Relaxed structures: Sn4S5Se3

In Sn4S5Se3, every Sn atom was replaced by Ge, Zr or Hf. Each began in the structure of Sn4S5Se3, and the atoms and the lattice relaxed within its symmetry.

Zr4S5Se3 (Cm), relaxed in PBEsol (VASP):
{"group": "Cm", "cell": {"a": 12.706, "b": 7.355, "c": 7.396, "beta": 125.04}, "sites": [["S", "2a", 0.1182, 0.5, 0.8588], ["S", "2a", 0.1271, 0, 0.8698], ["S", "2a", 0.1281, 0, 0.3906], ["S", "4b", 0.3766, 0.2421, 0.3779], ["Se", "2a", 0.1292, 0.5, 0.3691], ["Se", "4b", 0.3789, 0.2602, 0.8804], ["Zr", "2a", 0.371, 0, 0.1264], ["Zr", "2a", 0.3731, 0, 0.6199], ["Zr", "4b", 0.1212, 0.2481, 0.6244]]}

Hf4S5Se3 (Cm), relaxed in PBEsol (VASP):
{"group": "Cm", "cell": {"a": 12.596, "b": 7.295, "c": 7.331, "beta": 125.03}, "sites": [["Hf", "2a", 0.1267, 0.5, 0.3799], ["Hf", "2a", 0.1288, 0.5, 0.8734], ["Hf", "4b", 0.3786, 0.2519, 0.3755], ["S", "2a", 0.372, 0.5, 0.6095], ["S", "2a", 0.373, 0.5, 0.1303], ["S", "2a", 0.3819, 0, 0.1411], ["S", "4b", 0.1235, 0.258, 0.6222], ["Se", "2a", 0.371, 0, 0.6311], ["Se", "4b", 0.1212, 0.2398, 0.1195]]}

Zr4S5Se3 (Cm), held on the lattice of Sn4S5Se3, relaxed in PBEsol (VASP):
{"group": "Cm", "cell": {"a": 12.84, "b": 7.421, "c": 7.473, "beta": 124.87}, "sites": [["S", "2a", 0.116, 0.5, 0.8532], ["S", "2a", 0.1292, 0, 0.8688], ["S", "2a", 0.1304, 0, 0.3962], ["S", "4b", 0.3788, 0.239, 0.38], ["Se", "2a", 0.127, 0.5, 0.3701], ["Se", "4b", 0.3767, 0.2571, 0.8782], ["Zr", "2a", 0.371, 0, 0.1266], ["Zr", "2a", 0.3732, 0, 0.6199], ["Zr", "4b", 0.1212, 0.2481, 0.6244]]}
